Nb2TeSeS2 (Pm)

This crystal was built from NbSe2 (R3m) by making a 2 + 2 superlattice of Se and S (0001) planes, then replacing 50% of the Se by Te in an ordered pattern.

Method
Structure relaxed by rVV10 in our DFT code. Also run on that structure: the hybrid HSE06+D3(BJ) (our DFT code).

Computing times, on virtual CPUs of a shared AMD EPYC server
Method | k-points | One run
rVV10 (our DFT code) | 9×5×3 | 83 s on 1 CPU
r2SCAN+D3(BJ) (GPAW) | 9×5×3 | not given
SCAN+rVV10 (VASP) | 9×5×3 | not given
HSE06+D3(BJ) (our DFT code) | 9×5×3 | 2 min on 8 CPUs
One run is the wall time to compute the 12-atom cell from scratch, at fixed geometry with those k-points, plus any analysis of its bands, orbitals and charges, which differs between methods.

The formation energy's elemental references include the S8 molecule. HSE06+D3(BJ) tends to make a metal's bands too wide and its moments too large, so a GGA is often nearer to measurement. The density of states is a broadened average over interpolated bands, and can be 20% or more from the value at the Fermi level itself. The geometry comes from the rVV10 functional, which tends to make lattice constants too large, by up to about 3%.

Structure
The crystal is monoclinic (Pm). Its primitive cell in extended XYZ format, in Å:
12
Lattice="-3.4288 0 0 0 6.0539 0.0273 0 -2.0752 -13.0122" pbc="T T T"
S 0 4.019 -8.027
S -1.714 0.975 -8.049
S 0 4.001 -4.931
S -1.714 0.969 -4.967
Se -1.714 5.063 -1.73
Se 0 -0.074 -11.376
Te 0 2.011 -1.994
Te -1.714 2.944 -10.961
Nb -1.714 5.012 -6.476
Nb 0 2 -6.507
Nb 0 6.011 -0.023
Nb -1.714 3.106 0.006

Properties
Formation energy (eV/atom): rVV10 gives −0.861
Volume per atom (Å³): rVV10 gives 22.49
Density of states within 0.4 eV of E_F (states/eV per atom): rVV10 gives 0.76, HSE06+D3(BJ) gives 0.58

It has no band gap in rVV10, and the states at the Fermi level are mainly Nb d. It has none in HSE06+D3(BJ) either.

Stability
Its rVV10 energy of mixing from NbSeS and NbTeS in the R3m structure is −8 meV/atom.